Relaxed structures: Ba3MgAg2

In Ba3MgAg2, a fraction x of the Ba atoms was replaced by Sr. Every composition used one cell of 12 atoms with 6 of these sites, and the atoms and the lattice relaxed.

Ba3MgAg2 (P4/mmm), relaxed in r2SCAN (our DFT code):
{"group": "P4/mmm", "cell": {"a": 4.139, "c": 12.783}, "sites": [["Ag", "2h", 0.5, 0.5, 0.1602], ["Ba", "1a", 0, 0, 0], ["Ba", "2g", 0, 0, 0.3136], ["Mg", "1d", 0.5, 0.5, 0.5]]}

Ba3MgAg2 (P4/mmm), relaxed in PBEsol (our DFT code):
{"group": "P4/mmm", "cell": {"a": 4.061, "c": 12.444}, "sites": [["Ag", "2h", 0.5, 0.5, 0.1604], ["Ba", "1a", 0, 0, 0], ["Ba", "2g", 0, 0, 0.3122], ["Mg", "1d", 0.5, 0.5, 0.5]]}

Ba3MgAg2 (P4/mmm), relaxed in SG4 (VASP):
{"group": "P4/mmm", "cell": {"a": 4.07, "c": 12.471}, "sites": [["Ag", "2h", 0.5, 0.5, 0.1599], ["Ba", "1a", 0, 0, 0], ["Ba", "2g", 0, 0, 0.3127], ["Mg", "1d", 0.5, 0.5, 0.5]]}

Ba3MgAg2 (P4/mmm), relaxed in r2SCAN+SOC (our DFT code):
{"group": "P4/mmm", "cell": {"a": 4.136, "c": 12.788}, "sites": [["Ag", "2h", 0.5, 0.5, 0.1602], ["Ba", "1a", 0, 0, 0], ["Ba", "2g", 0, 0, 0.3134], ["Mg", "1d", 0.5, 0.5, 0.5]]}

Ba3MgAg2 (P4/mmm), relaxed in HSE06 (our DFT code):
{"group": "P4/mmm", "cell": {"a": 4.196, "c": 12.838}, "sites": [["Ag", "2h", 0.5, 0.5, 0.1623], ["Ba", "1a", 0, 0, 0], ["Ba", "2g", 0, 0, 0.3183], ["Mg", "1d", 0.5, 0.5, 0.5]]}

Ba3MgAg2 (P4/mmm), relaxed in HISS (our DFT code):
{"group": "P4/mmm", "cell": {"a": 4.205, "c": 12.874}, "sites": [["Ag", "2h", 0.5, 0.5, 0.1627], ["Ba", "1a", 0, 0, 0], ["Ba", "2g", 0, 0, 0.3186], ["Mg", "1d", 0.5, 0.5, 0.5]]}

Ba2SrMgAg2 (I4/mmm), relaxed in PBEsol (our DFT code):
{"group": "I4/mmm", "cell": {"a": 5.671, "c": 24.541}, "sites": [["Ag", "8g", 0, 0.5, 0.0838], ["Ba", "2a", 0, 0, 0], ["Ba", "2b", 0, 0, 0.5], ["Ba", "4e", 0, 0, 0.3407], ["Mg", "4d", 0, 0.5, 0.25], ["Sr", "4e", 0, 0, 0.1563]]}

Ba2SrMgAg2 (I4/mmm), relaxed in HSE06 (our DFT code):
{"group": "I4/mmm", "cell": {"a": 5.854, "c": 25.198}, "sites": [["Ag", "8g", 0, 0.5, 0.085], ["Ba", "2a", 0, 0, 0], ["Ba", "2b", 0, 0, 0.5], ["Ba", "4e", 0, 0, 0.338], ["Mg", "4d", 0, 0.5, 0.25], ["Sr", "4e", 0, 0, 0.1591]]}

BaSr2MgAg2 (I4mm), relaxed in PBEsol (our DFT code):
{"group": "I4mm", "cell": {"a": 5.592, "c": 24.353}, "sites": [["Ag", "4b", 0, 0.5, 0.0804], ["Ag", "4b", 0, 0.5, 0.4162], ["Ba", "2a", 0, 0, 0.1586], ["Ba", "2a", 0, 0, 0.4992], ["Mg", "4b", 0, 0.5, 0.2529], ["Sr", "2a", 0, 0, 0.3447], ["Sr", "2a", 0, 0, 0.6569], ["Sr", "2a", 0, 0, 0.8425], ["Sr", "2a", 0, 0, 0.999]]}

BaSr2MgAg2 (I4mm), relaxed in SG4 (VASP):
{"group": "I4mm", "cell": {"a": 5.614, "c": 24.454}, "sites": [["Ag", "4b", 0, 0.5, 0.0803], ["Ag", "4b", 0, 0.5, 0.4166], ["Ba", "2a", 0, 0, 0.1586], ["Ba", "2a", 0, 0, 0.4993], ["Mg", "4b", 0, 0.5, 0.2527], ["Sr", "2a", 0, 0, 0.3442], ["Sr", "2a", 0, 0, 0.6574], ["Sr", "2a", 0, 0, 0.8422], ["Sr", "2a", 0, 0, 0.999]]}

BaSr2MgAg2 (I4mm), relaxed in r2SCAN+SOC (our DFT code):
{"group": "I4mm", "cell": {"a": 5.677, "c": 24.901}, "sites": [["Ag", "4b", 0, 0.5, 0.0804], ["Ag", "4b", 0, 0.5, 0.4157], ["Ba", "2a", 0, 0, 0.1586], ["Ba", "2a", 0, 0, 0.4992], ["Mg", "4b", 0, 0.5, 0.2534], ["Sr", "2a", 0, 0, 0.3444], ["Sr", "2a", 0, 0, 0.658], ["Sr", "2a", 0, 0, 0.8423], ["Sr", "2a", 0, 0, 0.9986]]}

BaSr2MgAg2 (I4mm), relaxed in HSE06 (our DFT code):
{"group": "I4mm", "cell": {"a": 5.761, "c": 25.045}, "sites": [["Ag", "4b", 0, 0.5, 0.0815], ["Ag", "4b", 0, 0.5, 0.4149], ["Ba", "2a", 0, 0, 0.1603], ["Ba", "2a", 0, 0, 0.4996], ["Mg", "4b", 0, 0.5, 0.2531], ["Sr", "2a", 0, 0, 0.342], ["Sr", "2a", 0, 0, 0.6604], ["Sr", "2a", 0, 0, 0.8404], ["Sr", "2a", 0, 0, 0.9984]]}

BaSr2MgAg2 (I4mm), relaxed in HISS (our DFT code):
{"group": "I4mm", "cell": {"a": 5.776, "c": 25.149}, "sites": [["Ag", "4b", 0, 0.5, 0.0816], ["Ag", "4b", 0, 0.5, 0.4148], ["Ba", "2a", 0, 0, 0.1604], ["Ba", "2a", 0, 0, 0.4996], ["Mg", "4b", 0, 0.5, 0.253], ["Sr", "2a", 0, 0, 0.3418], ["Sr", "2a", 0, 0, 0.6606], ["Sr", "2a", 0, 0, 0.8403], ["Sr", "2a", 0, 0, 0.9984]]}

BaSr5Mg2Ag4 (I4/mmm), relaxed in HSE06 (our DFT code):
{"group": "I4/mmm", "cell": {"a": 5.713, "c": 24.884}, "sites": [["Ag", "8g", 0, 0.5, 0.085], ["Ba", "2b", 0, 0, 0.5], ["Mg", "4d", 0, 0.5, 0.25], ["Sr", "2a", 0, 0, 0], ["Sr", "4e", 0, 0, 0.1593], ["Sr", "4e", 0, 0, 0.3398]]}

Sr3MgAg2 (P4/mmm), relaxed in r2SCAN (our DFT code):
{"group": "P4/mmm", "cell": {"a": 3.94, "c": 12.347}, "sites": [["Ag", "2h", 0.5, 0.5, 0.1593], ["Mg", "1d", 0.5, 0.5, 0.5], ["Sr", "1a", 0, 0, 0], ["Sr", "2g", 0, 0, 0.3128]]}

Sr3MgAg2 (P4/mmm), relaxed in PBEsol (our DFT code):
{"group": "P4/mmm", "cell": {"a": 3.887, "c": 12.118}, "sites": [["Ag", "2h", 0.5, 0.5, 0.1593], ["Mg", "1d", 0.5, 0.5, 0.5], ["Sr", "1a", 0, 0, 0], ["Sr", "2g", 0, 0, 0.3122]]}

Sr3MgAg2 (P4/mmm), relaxed in SG4 (VASP):
{"group": "P4/mmm", "cell": {"a": 3.906, "c": 12.174}, "sites": [["Ag", "2h", 0.5, 0.5, 0.1591], ["Mg", "1d", 0.5, 0.5, 0.5], ["Sr", "1a", 0, 0, 0], ["Sr", "2g", 0, 0, 0.3131]]}

Sr3MgAg2 (P4/mmm), relaxed in r2SCAN+SOC (our DFT code):
{"group": "P4/mmm", "cell": {"a": 3.939, "c": 12.348}, "sites": [["Ag", "2h", 0.5, 0.5, 0.1593], ["Mg", "1d", 0.5, 0.5, 0.5], ["Sr", "1a", 0, 0, 0], ["Sr", "2g", 0, 0, 0.3126]]}

Sr3MgAg2 (P4/mmm), relaxed in HSE06 (our DFT code):
{"group": "P4/mmm", "cell": {"a": 4.0, "c": 12.419}, "sites": [["Ag", "2h", 0.5, 0.5, 0.1618], ["Mg", "1d", 0.5, 0.5, 0.5], ["Sr", "1a", 0, 0, 0], ["Sr", "2g", 0, 0, 0.3174]]}

Sr3MgAg2 (P4/mmm), relaxed in HISS (our DFT code):
{"group": "P4/mmm", "cell": {"a": 4.012, "c": 12.456}, "sites": [["Ag", "2h", 0.5, 0.5, 0.1621], ["Mg", "1d", 0.5, 0.5, 0.5], ["Sr", "1a", 0, 0, 0], ["Sr", "2g", 0, 0, 0.3179]]}
